Relaxed structures from a DFT study of Zn on Y's site in Y2O3 (Ia-3)

They can include metastable forms and reference structures, such as a clean host or a free molecule. Learned potentials proposed many of the starting structures, and made any amorphous part.

A periodic cell (O96Y63Zn, charge -1), relaxed in r2SCAN:
160
Lattice="-10.6087 -10.6087 0 -10.6087 0 -10.6087 0 -10.6087 -10.6087" pbc="T T T"
O -12.079 -11.979 -20.175
O -14.867 -14.414 -19.84
O -17.294 -16.953 -19.722
Y -13.601 -15.913 -18.569
Y -12.904 -10.609 -18.565
Y -15.906 -13.26 -18.216
Y -10.57 -7.98 -18.22
O -17.29 -14.865 -17.409
O -14.529 -11.645 -17.406
O -9.177 -9.596 -17.439
O -14.843 -17.379 -17.299
O -11.648 -12.106 -17.294
O -16.858 -19.598 -17.18
O -19.716 -17.29 -16.958
O -14.416 -14.525 -16.956
O -12.078 -9.238 -16.954
Y -13.266 -18.22 -15.917
Y -15.911 -15.92 -15.918
Y -18.562 -13.607 -15.913
Y -13.255 -12.91 -15.909
Y -15.909 -10.606 -15.911
Y -10.565 -10.622 -15.938
Y -7.934 -8.323 -15.94
Y -10.604 -5.31 -15.914
O -14.418 -19.839 -14.872
O -17.405 -17.287 -14.863
O -12.099 -14.533 -14.869
O -9.109 -11.992 -14.853
O -14.417 -9.231 -14.87
O -11.649 -17.403 -14.535
O -16.954 -14.414 -14.538
O -14.87 -12.098 -14.535
O -9.572 -9.127 -14.535
O -11.65 -6.798 -14.533
O -14.535 -16.956 -14.421
O -19.838 -14.867 -14.419
O -9.228 -14.868 -14.423
O -11.979 -11.648 -14.423
O -6.687 -9.58 -14.398
Y -15.917 -18.574 -13.614
Y -10.605 -13.259 -13.606
Y -18.213 -15.913 -13.261
Y -12.919 -15.913 -13.261
Y -8.303 -10.606 -13.256
Y -3 -10.605 -13.272
Y -12.914 -5.304 -13.261
Y -13.609 -10.612 -13.249
Y -10.605 -18.566 -12.915
Y -15.916 -13.252 -12.906
Y -5.301 -13.259 -12.918
Y -10.61 -7.962 -12.918
O -11.979 -20.178 -12.097
O -9.228 -16.956 -12.1
O -14.534 -14.87 -12.1
O -6.681 -11.655 -12.095
O -17.297 -11.639 -12.123
O -11.987 -9.568 -12.096
O -9.229 -6.35 -12.102
O -11.648 -14.422 -11.987
O -20.181 -12.091 -11.985
O -9.566 -12.105 -11.978
O -14.876 -9.114 -11.985
O -4.261 -9.119 -11.985
O -6.346 -6.803 -11.982
O -11.65 -3.811 -11.988
O -12.099 -17.293 -11.652
O -17.404 -14.539 -11.657
O -6.797 -14.534 -11.653
O -3.808 -11.986 -11.651
O -12.101 -6.681 -11.652
O -14.417 -11.987 -11.648
O -9.117 -9.228 -11.645
Y -7.946 -18.256 -10.578
Y -15.911 -15.906 -10.603
Y -10.603 -15.917 -10.607
Y -13.265 -13.605 -10.605
Y -18.545 -12.896 -10.583
Y -7.953 -12.915 -10.607
Y -21.174 -10.595 -10.582
Y -15.96 -10.614 -10.551
Y -10.61 -10.608 -10.604
Y -5.3 -10.61 -10.61
Y -13.274 -8.301 -10.606
Y -2.646 -8.307 -10.611
Y -7.954 -7.61 -10.608
Y -15.912 -5.313 -10.605
Y -10.605 -5.3 -10.607
Y -13.251 -2.99 -10.605
O -9.112 -14.531 -9.567
O -12.097 -11.989 -9.563
O -6.794 -9.232 -9.567
O -14.417 -6.678 -9.57
O -3.807 -6.691 -9.564
O -9.108 -3.929 -9.563
O -17.46 -9.271 -9.493
O -16.869 -12.221 -9.333
O -9.563 -17.405 -9.229
O -14.845 -14.444 -9.223
O -6.343 -12.102 -9.227
O -11.649 -9.112 -9.23
O -1.038 -9.112 -9.226
O -9.564 -6.797 -9.231
O -11.976 -14.87 -9.11
O -9.225 -11.649 -9.112
O -14.525 -9.564 -9.111
O -3.921 -9.571 -9.114
O -6.681 -6.35 -9.111
O -11.976 -4.251 -9.117
O -9.181 -1.019 -9.083
Y -10.605 -13.26 -8.3
Y -15.947 -7.995 -8.279
Y -5.298 -7.957 -8.305
Y -10.574 -2.631 -8.301
Y -8.299 -15.914 -7.959
Y -12.917 -10.608 -7.956
Y -7.606 -10.608 -7.956
Y -8.299 -5.303 -7.953
Y -2.991 -5.304 -7.952
Zn -18.386 -10.637 -7.945
Y -10.605 -7.957 -7.612
Y -5.336 -2.615 -7.636
O -14.528 -11.654 -6.802
O -9.225 -9.567 -6.8
O -1.366 -6.358 -6.796
O -11.976 -6.346 -6.803
O -6.685 -4.26 -6.799
O -9.564 -14.42 -6.681
O -11.649 -12.104 -6.681
O -6.342 -9.114 -6.685
O -4.258 -6.802 -6.681
O -9.563 -3.812 -6.683
O -6.863 -1.328 -6.433
O -6.794 -11.985 -6.345
O -12.097 -9.228 -6.349
O -9.111 -6.685 -6.345
O -3.809 -3.929 -6.344
Y -15.958 -10.6 -5.361
Y -13.274 -12.915 -5.306
Y -10.61 -10.608 -5.308
Y -7.952 -8.302 -5.305
Y -2.642 -7.618 -5.308
Y -10.603 -5.3 -5.305
Y -5.303 -5.295 -5.308
Y -7.947 -2.961 -5.334
O -9.117 -11.988 -4.267
O -6.797 -6.682 -4.261
O -1.492 -3.927 -4.262
O -9.566 -9.112 -3.934
O -6.348 -3.799 -3.933
O -4.268 -1.494 -3.928
O -11.988 -11.649 -3.816
O -6.681 -9.561 -3.817
O -3.921 -6.347 -3.813
Y -10.61 -13.255 -2.995
Y -5.3 -7.957 -2.994
Y -8.303 -10.611 -2.655
Y -7.613 -5.303 -2.652
O -3.921 -4.26 -1.492
O -6.347 -6.806 -1.373
O -9.111 -9.226 -1.06

A periodic cell (O96Y63Zn, charge +1), relaxed in r2SCAN:
160
Lattice="-10.6087 -10.6087 0 -10.6087 0 -10.6087 0 -10.6087 -10.6087" pbc="T T T"
O -12.115 -11.976 -20.177
O -14.875 -14.415 -19.84
O -17.299 -16.959 -19.727
Zn -18.637 -20.887 -18.852
Y -13.613 -15.902 -18.571
Y -12.918 -10.598 -18.569
Y -15.909 -13.253 -18.215
Y -10.594 -7.949 -18.238
O -9.196 -9.555 -17.462
O -17.289 -14.862 -17.401
O -14.528 -11.639 -17.396
O -14.855 -17.375 -17.296
O -11.644 -12.095 -17.294
O -16.854 -19.597 -17.174
O -19.715 -17.287 -16.966
O -12.075 -9.232 -16.958
O -14.416 -14.521 -16.948
Y -10.573 -10.604 -15.951
Y -15.803 -21.064 -15.946
Y -13.255 -18.192 -15.93
Y -21.202 -15.918 -15.909
Y -15.917 -15.903 -15.909
Y -18.562 -13.598 -15.909
Y -13.255 -12.905 -15.912
Y -15.906 -10.61 -15.904
Y -7.928 -8.297 -15.94
O -9.006 -11.985 -14.954
O -14.403 -19.823 -14.886
O -12.087 -14.525 -14.874
O -17.414 -17.28 -14.848
O -14.406 -9.235 -14.847
O -9.549 -9.13 -14.55
O -11.654 -17.393 -14.544
O -9.213 -14.874 -14.451
O -16.957 -14.403 -14.518
O -14.855 -12.098 -14.51
O -11.643 -6.801 -14.532
O -14.535 -16.954 -14.416
O -19.836 -14.866 -14.417
O -11.946 -11.64 -14.42
O -6.648 -9.593 -14.433
Y -15.923 -18.544 -13.599
Y -10.605 -13.251 -13.611
Y -18.225 -15.898 -13.251
Y -12.92 -15.9 -13.266
Y -8.275 -10.599 -13.268
Y -3.002 -10.608 -13.253
Y -12.909 -5.309 -13.252
Y -13.595 -10.612 -13.245
Y -10.614 -18.553 -12.926
Y -5.304 -13.251 -12.923
Y -15.926 -13.243 -12.89
Y -10.598 -7.961 -12.923
O -12.005 -20.151 -12.127
O -9.229 -16.942 -12.116
O -14.534 -14.851 -12.104
O -6.676 -11.649 -12.098
O -11.986 -9.562 -12.093
O -9.23 -6.345 -12.094
O -11.639 -14.397 -12.006
O -20.196 -12.098 -12.002
O -9.552 -12.093 -12.017
O -17.308 -11.64 -12.004
O -14.887 -9.122 -11.956
O -4.27 -9.112 -11.998
O -6.345 -6.789 -11.978
O -11.648 -3.813 -11.983
O -12.104 -17.271 -11.658
O -6.795 -14.533 -11.661
O -3.809 -11.985 -11.665
O -9.1 -9.227 -11.658
O -17.412 -14.515 -11.621
O -14.447 -11.969 -11.605
O -12.097 -6.689 -11.645
Y -10.638 -21.196 -10.629
Y -7.971 -18.219 -10.604
Y -15.91 -15.916 -10.619
Y -10.598 -15.9 -10.617
Y -13.239 -13.595 -10.621
Y -18.652 -12.902 -10.613
Y -7.947 -12.91 -10.61
Y -10.596 -10.604 -10.614
Y -5.303 -10.606 -10.606
Y -15.923 -10.543 -10.578
Y -13.255 -8.292 -10.591
Y -2.659 -8.29 -10.622
Y -7.956 -7.607 -10.603
Y -15.909 -5.306 -10.602
Y -10.619 -5.306 -10.601
Y -13.263 -2.995 -10.608
O -9.109 -14.524 -9.568
O -12.094 -11.983 -9.566
O -6.795 -9.223 -9.56
O -14.423 -6.682 -9.565
O -3.809 -6.68 -9.568
O -9.13 -3.916 -9.556
O -17.482 -9.258 -9.533
O -9.571 -17.389 -9.242
O -14.837 -14.428 -9.241
O -6.344 -12.096 -9.226
O -11.647 -9.12 -9.224
O -1.054 -9.098 -9.241
O -9.555 -6.787 -9.219
O -9.255 -0.987 -9.18
O -11.975 -14.866 -9.125
O -16.976 -12.196 -9.093
O -9.224 -11.646 -9.122
O -14.545 -9.562 -9.089
O -3.925 -9.56 -9.12
O -6.67 -6.328 -9.102
O -11.986 -4.243 -9.11
Y -10.598 -13.256 -8.297
Y -15.948 -7.962 -8.269
Y -5.302 -7.96 -8.297
Y -10.606 -2.618 -8.307
Y -8.296 -15.904 -7.956
Y -12.906 -10.609 -7.956
Y -7.607 -10.607 -7.952
Y -2.946 -5.351 -7.966
Y -8.296 -5.299 -7.965
O -6.823 -1.197 -7.695
Y -10.598 -7.961 -7.613
Y -5.154 -2.767 -7.606
O -14.539 -11.685 -6.781
O -9.228 -9.565 -6.791
O -1.361 -6.36 -6.793
O -11.981 -6.349 -6.812
O -6.664 -4.191 -6.769
O -9.565 -14.414 -6.679
O -11.653 -12.099 -6.677
O -6.341 -9.114 -6.672
O -4.247 -6.809 -6.678
O -9.576 -3.825 -6.688
O -6.791 -11.981 -6.34
O -12.109 -9.227 -6.345
O -9.101 -6.674 -6.345
O -3.756 -3.973 -6.336
Y -13.241 -12.919 -5.283
Y -10.607 -10.604 -5.298
Y -7.952 -8.303 -5.301
Y -2.632 -7.627 -5.294
Y -10.635 -5.319 -5.326
Y -5.28 -5.332 -5.286
Y -8.03 -3.106 -5.273
O -9.115 -11.98 -4.255
O -6.783 -6.685 -4.258
O -1.489 -3.932 -4.254
O -4.296 -1.468 -3.959
O -9.563 -9.112 -3.924
O -6.352 -3.804 -3.943
O -11.998 -11.653 -3.808
O -6.676 -9.573 -3.793
O -3.919 -6.355 -3.805
Y -10.612 -13.266 -3.002
Y -5.297 -7.964 -2.988
Y -8.304 -10.6 -2.644
Y -7.594 -5.319 -2.634
O -3.927 -4.259 -1.501
O -6.349 -6.806 -1.375
O -9.132 -9.217 -1.056

A periodic cell (O96Y63Zn, charge +3, atomic moments summing to 1.8 μB), relaxed in r2SCAN:
160
Lattice="-10.6087 -10.6087 0 -10.6087 0 -10.6087 0 -10.6087 -10.6087" pbc="T T T"
O -11.991 -11.988 -20.147
O -14.861 -14.429 -19.839
O -17.29 -16.99 -19.734
O -9.469 -11.071 -19.081
Y -13.618 -15.934 -18.56
Y -12.923 -10.609 -18.566
Y -10.708 -7.858 -18.321
Y -15.925 -13.266 -18.231
O -9.459 -10.156 -18.058
O -17.295 -14.892 -17.404
O -14.536 -11.661 -17.414
O -17.052 -19.782 -17.338
O -14.904 -17.451 -17.279
O -11.704 -12.133 -17.255
O -19.75 -17.445 -17.017
O -14.428 -14.557 -16.958
O -11.989 -9.231 -16.985
Y -13.249 -18.232 -15.91
Y -15.903 -15.904 -15.912
Y -18.565 -13.608 -15.914
Y -13.3 -12.954 -15.898
Y -10.6 -5.314 -15.904
Y -10.685 -10.705 -15.84
Y -7.882 -8.247 -15.846
O -14.42 -19.846 -14.871
O -17.413 -17.295 -14.868
O -12.096 -14.544 -14.864
O -9.115 -11.987 -14.879
O -14.395 -9.238 -14.889
O -9.544 -9.124 -14.664
O -11.654 -17.412 -14.533
O -16.955 -14.431 -14.534
O -14.868 -12.099 -14.532
O -11.646 -6.806 -14.55
O -14.538 -16.962 -14.418
O -19.835 -14.883 -14.418
O -9.212 -14.866 -14.423
O -11.988 -11.671 -14.406
O -6.659 -9.552 -14.426
Y -15.886 -18.56 -13.579
Y -10.598 -13.29 -13.587
Y -18.221 -15.913 -13.261
Y -12.923 -15.913 -13.261
Y -13.603 -10.601 -13.263
Y -8.281 -10.62 -13.26
Y -2.994 -10.617 -13.26
Y -12.904 -5.305 -13.262
Y -10.598 -18.536 -12.936
Y -15.886 -13.266 -12.943
Y -5.297 -13.267 -12.906
Y -10.598 -7.955 -12.939
O -11.989 -20.155 -12.117
O -9.213 -16.96 -12.099
O -14.538 -14.864 -12.104
O -17.268 -11.665 -12.096
O -6.67 -11.649 -12.113
O -11.974 -9.558 -12.125
O -9.227 -6.336 -12.104
O -11.654 -14.414 -11.989
O -9.55 -12.1 -11.999
O -14.865 -9.116 -11.988
O -4.26 -9.119 -11.989
O -6.347 -6.786 -11.988
O -11.646 -3.804 -11.974
O -20.153 -12.094 -11.86
O -12.096 -17.282 -11.658
O -17.413 -14.531 -11.653
O -6.783 -14.539 -11.654
O -14.419 -11.98 -11.651
O -9.105 -9.221 -11.702
O -12.07 -6.68 -11.655
O -3.787 -11.98 -11.634
Y -10.686 -21.123 -10.684
Y -18.491 -12.97 -10.675
Y -15.871 -10.593 -10.651
Y -7.967 -18.232 -10.606
Y -10.606 -15.889 -10.626
Y -13.249 -13.595 -10.611
Y -7.949 -12.919 -10.607
Y -10.594 -10.612 -10.616
Y -5.31 -10.606 -10.597
Y -13.23 -8.297 -10.614
Y -2.691 -8.263 -10.625
Y -7.956 -7.61 -10.608
Y -10.6 -5.295 -10.619
Y -5.294 -5.314 -10.61
Y -13.26 -2.996 -10.609
O -9.102 -14.54 -9.56
O -12.089 -11.985 -9.569
O -6.804 -9.222 -9.566
O -14.419 -6.698 -9.564
O -3.819 -6.66 -9.564
O -17.431 -9.316 -9.468
O -9.142 -3.773 -9.505
O -9.575 -17.391 -9.263
O -1.095 -9.086 -9.267
O -14.904 -14.376 -9.243
O -6.344 -12.101 -9.234
O -17.052 -12.044 -9.184
O -11.639 -9.112 -9.238
O -9.557 -6.75 -9.232
O -11.994 -14.867 -9.122
O -9.227 -11.654 -9.123
O -14.538 -9.577 -9.121
O -3.927 -9.557 -9.108
O -6.686 -6.326 -9.118
O -11.997 -4.281 -9.094
Y -10.598 -13.264 -8.3
Y -5.317 -7.952 -8.292
Y -15.887 -7.939 -8.323
Y -10.709 -2.753 -8.201
Y -8.293 -15.924 -7.969
Zn -17.557 -10.608 -7.956
Y -12.896 -10.609 -7.957
Y -7.616 -10.609 -7.957
Y -3.009 -5.284 -7.963
Y -8.293 -5.294 -7.944
Y -10.598 -7.954 -7.614
Y -5.278 -2.669 -7.591
O -14.538 -11.641 -6.792
O -9.227 -9.564 -6.792
O -11.994 -6.351 -6.792
O -1.388 -6.329 -6.822
O -6.681 -4.227 -6.789
O -9.557 -14.468 -6.682
O -11.639 -12.106 -6.676
O -6.344 -9.117 -6.68
O -4.251 -6.789 -6.684
O -9.575 -3.827 -6.651
O -9.102 -6.678 -6.353
O -3.81 -3.911 -6.35
O -6.823 -1.292 -6.446
O -6.803 -11.996 -6.348
O -12.089 -9.233 -6.344
Y -13.23 -12.921 -5.3
Y -10.595 -10.605 -5.297
Y -5.31 -10.612 -5.316
Y -7.949 -8.299 -5.306
Y -2.651 -7.614 -5.305
Y -10.606 -5.329 -5.287
Y -5.3 -5.304 -5.298
Y -7.966 -2.986 -5.308
Y -5.262 -0.016 -5.262
O -6.782 -6.679 -4.259
O -1.462 -3.929 -4.26
O -9.105 -11.996 -4.213
O -9.551 -9.118 -3.915
O -6.345 -3.784 -3.936
O -4.257 -1.493 -3.926
O -11.973 -11.66 -3.789
O -6.669 -9.569 -3.801
O -3.906 -6.347 -3.821
Y -10.598 -13.263 -2.975
Y -5.296 -7.951 -3.007
Y -8.281 -10.598 -2.654
Y -7.596 -5.305 -2.652
O -3.907 -4.263 -1.485
O -6.345 -6.825 -1.369
O -9.116 -9.231 -1.035
Y -5.3 -5.305 -0.007

A periodic cell (O96Y63Zn, atomic moments summing to 0.8 μB), relaxed in r2SCAN:
160
Lattice="-10.6087 -10.6087 0 -10.6087 0 -10.6087 0 -10.6087 -10.6087" pbc="T T T"
Y -21.176 -21.19 -21.198
O -12.056 -11.978 -20.175
O -14.862 -14.417 -19.842
O -17.291 -16.965 -19.73
Y -13.602 -15.914 -18.569
Y -12.898 -10.607 -18.566
Y -15.906 -13.262 -18.22
Y -10.571 -7.97 -18.23
O -17.289 -14.87 -17.41
O -14.522 -11.65 -17.409
O -9.144 -9.603 -17.45
O -14.87 -17.412 -17.298
O -11.642 -12.108 -17.294
O -16.884 -19.61 -17.209
O -19.723 -17.295 -16.957
O -14.418 -14.54 -16.954
O -12.054 -9.237 -16.957
Y -13.263 -18.227 -15.913
Y -15.918 -15.919 -15.914
Y -18.563 -13.605 -15.915
Y -13.253 -12.916 -15.913
Y -15.906 -10.609 -15.915
Y -10.565 -10.633 -15.935
Y -7.955 -8.31 -15.919
O -14.429 -19.845 -14.881
O -17.411 -17.291 -14.864
O -12.098 -14.535 -14.868
O -9.098 -11.99 -14.859
O -14.411 -9.231 -14.873
O -11.653 -17.408 -14.536
O -16.954 -14.418 -14.537
O -14.863 -12.102 -14.534
O -9.573 -9.125 -14.545
O -11.648 -6.795 -14.538
O -14.536 -16.96 -14.423
O -19.84 -14.867 -14.421
O -9.225 -14.866 -14.428
O -11.973 -11.647 -14.429
O -6.688 -9.577 -14.412
Y -15.917 -18.572 -13.612
Y -10.602 -13.262 -13.606
Y -18.221 -15.911 -13.262
Y -12.92 -15.912 -13.261
Y -13.604 -10.611 -13.258
Y -8.299 -10.607 -13.254
Y -2.995 -10.604 -13.266
Y -12.914 -5.303 -13.262
Y -10.603 -18.561 -12.919
Y -15.916 -13.252 -12.912
Y -5.301 -13.258 -12.916
Y -10.61 -7.959 -12.922
O -11.974 -20.175 -12.094
O -9.226 -16.957 -12.096
O -14.536 -14.865 -12.1
O -6.679 -11.65 -12.096
O -17.296 -11.641 -12.109
O -11.988 -9.566 -12.1
O -9.231 -6.348 -12.103
O -11.653 -14.415 -11.989
O -20.183 -12.091 -11.979
O -9.564 -12.102 -11.983
O -14.88 -9.115 -11.984
O -4.255 -9.113 -11.99
O -6.345 -6.797 -11.986
O -11.647 -3.812 -11.986
O -12.099 -17.289 -11.656
O -17.409 -14.531 -11.657
O -6.794 -14.535 -11.654
O -3.802 -11.984 -11.651
O -9.116 -9.227 -11.652
O -12.1 -6.683 -11.654
O -14.43 -11.978 -11.643
Y -7.954 -18.249 -10.585
Y -15.917 -15.906 -10.61
Y -10.607 -15.911 -10.61
Y -13.263 -13.596 -10.611
Y -18.571 -12.908 -10.611
Y -7.952 -12.915 -10.606
Y -15.943 -10.59 -10.585
Y -10.606 -10.606 -10.605
Y -5.298 -10.606 -10.608
Y -13.262 -8.301 -10.61
Y -2.645 -8.299 -10.612
Y -7.955 -7.61 -10.61
Y -15.909 -5.308 -10.612
Y -10.607 -5.304 -10.607
Y -13.245 -2.988 -10.606
O -9.114 -14.533 -9.566
O -12.099 -11.984 -9.566
O -6.791 -9.227 -9.568
O -14.418 -6.683 -9.568
O -3.808 -6.674 -9.569
O -9.113 -3.922 -9.567
O -17.464 -9.297 -9.464
O -16.895 -12.205 -9.304
O -9.562 -17.403 -9.234
O -14.875 -14.408 -9.226
O -6.34 -12.101 -9.229
O -11.651 -9.113 -9.23
O -1.033 -9.107 -9.229
O -9.562 -6.795 -9.229
O -11.99 -14.864 -9.116
O -9.225 -11.65 -9.114
O -14.533 -9.566 -9.124
O -3.914 -9.564 -9.114
O -6.68 -6.345 -9.114
O -11.977 -4.25 -9.107
O -9.147 -1.012 -9.08
Y -10.606 -13.259 -8.302
Y -15.931 -7.98 -8.31
Y -5.297 -7.953 -8.304
Y -10.573 -2.639 -8.293
Y -8.298 -15.914 -7.959
Zn -18.375 -10.624 -7.953
Y -12.919 -10.607 -7.958
Y -7.605 -10.607 -7.957
Y -8.297 -5.303 -7.956
Y -2.991 -5.303 -7.952
Y -10.606 -7.957 -7.612
Y -5.318 -2.631 -7.599
O -14.534 -11.651 -6.791
O -9.225 -9.565 -6.8
O -1.367 -6.356 -6.81
O -11.988 -6.35 -6.799
O -6.681 -4.251 -6.793
O -9.563 -14.421 -6.685
O -11.652 -12.101 -6.685
O -6.339 -9.114 -6.685
O -4.253 -6.798 -6.682
O -9.561 -3.814 -6.681
O -6.863 -1.308 -6.465
O -6.791 -11.987 -6.348
O -12.099 -9.231 -6.349
O -9.112 -6.682 -6.348
O -3.81 -3.923 -6.347
Y -10.607 -15.912 -5.309
Y -13.263 -12.912 -5.304
Y -10.607 -10.608 -5.31
Y -7.951 -8.3 -5.308
Y -2.636 -7.619 -5.309
Y -10.606 -5.305 -5.304
Y -5.3 -5.3 -5.302
Y -7.954 -2.969 -5.331
Y -5.334 -0.007 -5.334
O -9.117 -11.988 -4.263
O -6.794 -6.68 -4.26
O -1.492 -3.923 -4.263
O -9.564 -9.113 -3.932
O -6.348 -3.794 -3.936
O -4.272 -1.49 -3.932
O -11.988 -11.648 -3.815
O -6.678 -9.566 -3.818
O -3.919 -6.35 -3.815
Y -10.611 -13.257 -2.995
Y -5.301 -7.956 -2.999
Y -8.299 -10.609 -2.661
Y -7.613 -5.303 -2.652
O -3.919 -4.257 -1.492
O -6.347 -6.812 -1.371
O -9.101 -9.226 -1.058

A periodic cell (O96Y63Zn, charge +2, atomic moments summing to 0.9 μB), relaxed in r2SCAN:
160
Lattice="-10.6087 -10.6087 0 -10.6087 0 -10.6087 0 -10.6087 -10.6087" pbc="T T T"
O -11.991 -11.987 -20.148
O -14.858 -14.424 -19.842
O -17.289 -16.963 -19.731
O -9.459 -11.075 -19.086
Y -13.623 -15.943 -18.563
Y -12.918 -10.609 -18.565
Y -10.7 -7.857 -18.316
Y -15.92 -13.265 -18.231
O -9.446 -10.159 -18.058
O -17.293 -14.884 -17.405
O -14.534 -11.655 -17.414
O -17.04 -19.743 -17.308
O -14.892 -17.434 -17.287
O -11.702 -12.134 -17.259
O -19.746 -17.442 -17.013
O -14.426 -14.55 -16.961
O -11.987 -9.232 -16.983
Y -13.256 -18.23 -15.916
Y -15.898 -15.907 -15.917
Y -18.56 -13.609 -15.91
Y -13.298 -12.951 -15.897
Y -7.86 -8.252 -15.855
Y -10.599 -5.315 -15.905
Y -10.678 -10.707 -15.839
O -14.418 -19.843 -14.871
O -17.406 -17.291 -14.868
O -12.098 -14.542 -14.865
O -9.126 -11.992 -14.873
O -14.393 -9.235 -14.89
O -9.546 -9.13 -14.665
O -11.655 -17.411 -14.535
O -16.95 -14.429 -14.533
O -14.868 -12.098 -14.533
O -11.645 -6.804 -14.547
O -14.534 -16.957 -14.42
O -19.836 -14.882 -14.417
O -9.217 -14.871 -14.414
O -11.99 -11.667 -14.408
O -6.66 -9.549 -14.408
Y -15.882 -18.563 -13.584
Y -10.593 -13.293 -13.588
Y -18.215 -15.912 -13.26
Y -12.921 -15.912 -13.261
Y -13.61 -10.601 -13.251
Y -8.281 -10.622 -13.268
Y -3.001 -10.616 -13.271
Y -12.907 -5.304 -13.261
Y -10.594 -18.532 -12.934
Y -15.882 -13.262 -12.936
Y -5.297 -13.265 -12.913
Y -10.598 -7.958 -12.941
O -11.991 -20.157 -12.115
O -9.217 -16.955 -12.107
O -14.535 -14.869 -12.102
O -17.27 -11.667 -12.112
O -6.67 -11.65 -12.111
O -11.972 -9.558 -12.124
O -9.227 -6.336 -12.105
O -11.655 -14.414 -11.986
O -9.549 -12.103 -11.994
O -14.863 -9.117 -11.989
O -4.259 -9.119 -11.988
O -6.341 -6.787 -11.988
O -11.645 -3.805 -11.976
O -20.156 -12.088 -11.858
O -12.098 -17.284 -11.657
O -17.407 -14.534 -11.652
O -6.782 -14.536 -11.653
O -14.418 -11.982 -11.65
O -9.103 -9.223 -11.702
O -12.07 -6.68 -11.656
O -3.785 -11.982 -11.632
Y -10.68 -21.121 -10.685
Y -18.47 -12.964 -10.664
Y -7.941 -18.243 -10.599
Y -15.899 -15.918 -10.604
Y -10.599 -15.894 -10.629
Y -13.256 -13.595 -10.605
Y -7.947 -12.92 -10.608
Y -15.905 -10.588 -10.618
Y -10.596 -10.612 -10.617
Y -5.306 -10.608 -10.602
Y -13.243 -8.3 -10.61
Y -2.69 -8.266 -10.624
Y -7.952 -7.608 -10.612
Y -15.909 -5.309 -10.614
Y -10.599 -5.294 -10.617
Y -13.257 -2.997 -10.61
O -9.101 -14.538 -9.56
O -12.085 -11.985 -9.567
O -6.8 -9.224 -9.567
O -14.422 -6.697 -9.569
O -3.818 -6.666 -9.561
O -17.396 -9.255 -9.549
O -9.138 -3.776 -9.509
O -9.573 -17.393 -9.259
O -1.093 -9.085 -9.264
O -14.892 -14.391 -9.235
O -17.042 -12.081 -9.212
O -6.342 -12.101 -9.233
O -11.635 -9.111 -9.239
O -9.555 -6.752 -9.234
O -11.988 -14.87 -9.118
O -9.225 -11.653 -9.121
O -14.529 -9.574 -9.117
O -3.925 -9.562 -9.107
O -6.685 -6.333 -9.116
O -11.996 -4.279 -9.094
Y -10.599 -13.265 -8.298
Y -15.919 -7.962 -8.319
Y -5.311 -7.952 -8.291
Y -10.702 -2.754 -8.205
Y -8.292 -15.925 -7.97
Zn -17.622 -10.608 -7.956
Y -12.9 -10.608 -7.957
Y -7.614 -10.608 -7.956
Y -3.014 -5.274 -7.959
Y -8.292 -5.293 -7.943
Y -10.6 -7.951 -7.615
Y -5.31 -2.646 -7.593
O -14.529 -11.642 -6.795
O -9.225 -9.564 -6.792
O -11.987 -6.347 -6.795
O -1.386 -6.331 -6.822
O -6.681 -4.255 -6.79
O -9.555 -14.465 -6.679
O -11.635 -12.106 -6.674
O -6.342 -9.116 -6.68
O -4.249 -6.793 -6.68
O -9.573 -3.824 -6.654
O -9.101 -6.679 -6.353
O -6.787 -1.353 -6.363
O -6.8 -11.993 -6.347
O -12.085 -9.231 -6.345
O -3.813 -3.911 -6.344
Y -13.243 -12.917 -5.303
Y -10.596 -10.605 -5.296
Y -5.306 -10.609 -5.311
Y -7.947 -8.297 -5.304
Y -2.648 -7.613 -5.304
Y -10.599 -5.323 -5.284
Y -5.3 -5.3 -5.298
Y -7.941 -2.975 -5.314
Y -5.296 -0.019 -5.294
O -6.782 -6.681 -4.26
O -1.462 -3.929 -4.259
O -9.103 -11.994 -4.212
O -9.549 -9.114 -3.919
O -6.339 -3.798 -3.928
O -4.255 -1.492 -3.925
O -11.972 -11.659 -3.788
O -6.67 -9.567 -3.802
O -3.906 -6.351 -3.819
Y -10.598 -13.26 -2.974
Y -5.296 -7.952 -3
Y -7.599 -5.304 -2.652
Y -8.281 -10.596 -2.644
O -3.906 -4.258 -1.487
O -6.339 -6.812 -1.376
O -9.127 -9.226 -1.04
